Crystal record: Fe4Co3MnB4 (Amm2)

This crystal was derived from Fe4Co3NiB4 (Amm2; itself made from Fe2B by substitution) by replacing Ni by Mn.

How was it computed?
Structure relaxed by r2SCAN in the program VASP. Relaxed separately: PBEsol (VASP) and the machine-learned potential PET-OMat-S.

Computing times, on virtual CPUs of a shared Intel Xeon server
Method | k-points | One run
r2SCAN (VASP) | 5×9×9 | not given
PBEsol (VASP) | 5×9×9 | not given
rSCAN (VASP) | 5×9×9 | not given
PET-OMat-S | n/a | under 1 s on 1 CPU
PBEsol+DMFT (w2dynamics) | 10×10×6 | 15 min on 16 CPUs
One run is the wall time to compute the 12-atom cell from scratch, at fixed geometry with those k-points, plus any analysis of its bands, orbitals and charges, which differs between methods. DMFT's k-points and times are for primitive cells, which can have fewer atoms, and one run covers its bands and all the iterations of its loop.

r2SCAN tends to overstate a metal's moments. The formation energy's elemental references include antiferromagnetic fcc Mn. Optical values are for the mean permittivity over polarisations, from direct transitions, broadened by 0.1 eV or more, and lack excitons, local fields and phonons. They have a k-mesh of their own (8×12×12), which can leave them a few per cent off. Free electrons have Gaussian fillings of 0.2 eV here, and an assumed damping of 0.1 eV. In tests on known metals, the reflectance of orange or red light was typically 5 points off, but up to 30 in coloured ones such as copper and gold. Bulk Fe4Co3MnB4 was computed with parallel spins. At its relaxed geometry under PBEsol, one antiparallel start ends about 75 meV per magnetic atom higher, and no other order was tried. That test may not hold for r2SCAN, which finds much larger moments.

What does the calculation predict?
Method | Formation energy (eV/atom) | Spin moment per atom (μB) | Volume per atom (Å³) | Reflectance at 589 nm (%)
r2SCAN | −0.254 | 1.37 | 9.06 | 53.3
PBEsol | −0.361 | 0.90 | 8.55 | 56.0
PET-OMat-S | −0.300 | n/a | 8.98 | n/a

It has no band gap in r2SCAN, and the states at the Fermi level are mainly Fe d and Co d. LDA in the program GPAW has no result, as it didn't converge within the allowed steps. Dynamical mean-field theory (PBEsol+DMFT in w2dynamics; U = 7.3 eV and J = 0.88 eV on Co d; U = 6.6 eV and J = 0.82 eV on Fe d; U = 6 eV and J = 0.76 eV on Mn d) describes the paramagnet at 600 K. Such results depend on U and J. The paramagnet is a metal whose carriers scatter off the localised d electrons of Mn, so no mass enhancement is given. It has unscreened d moments of up to 2.4 μB.

What is known of its stability?
At 0 K, PET-OMat-S finds no imaginary vibration in a supercell of 48 atoms.

Where are the atoms?
data_Fe4Co3MnB4
_symmetry_space_group_name_H-M 'Amm2'
_symmetry_Int_Tables_number 38
_cell_length_a 7.175
_cell_length_b 4.216
_cell_length_c 7.19
_cell_angle_alpha 90
_cell_angle_beta 90
_cell_angle_gamma 90
loop_
_atom_site_label
_atom_site_fract_x
_atom_site_fract_y
_atom_site_fract_z
B1 0.2471 0.2625 0.4993
Fe1 0.3352 0 0.7462
Fe2 0.5 0 0.0823
Fe3 0.5 0 0.4153
Co1 0.1681 0 0.252
Co2 0 0 0.9197
Mn1 0 0 0.5893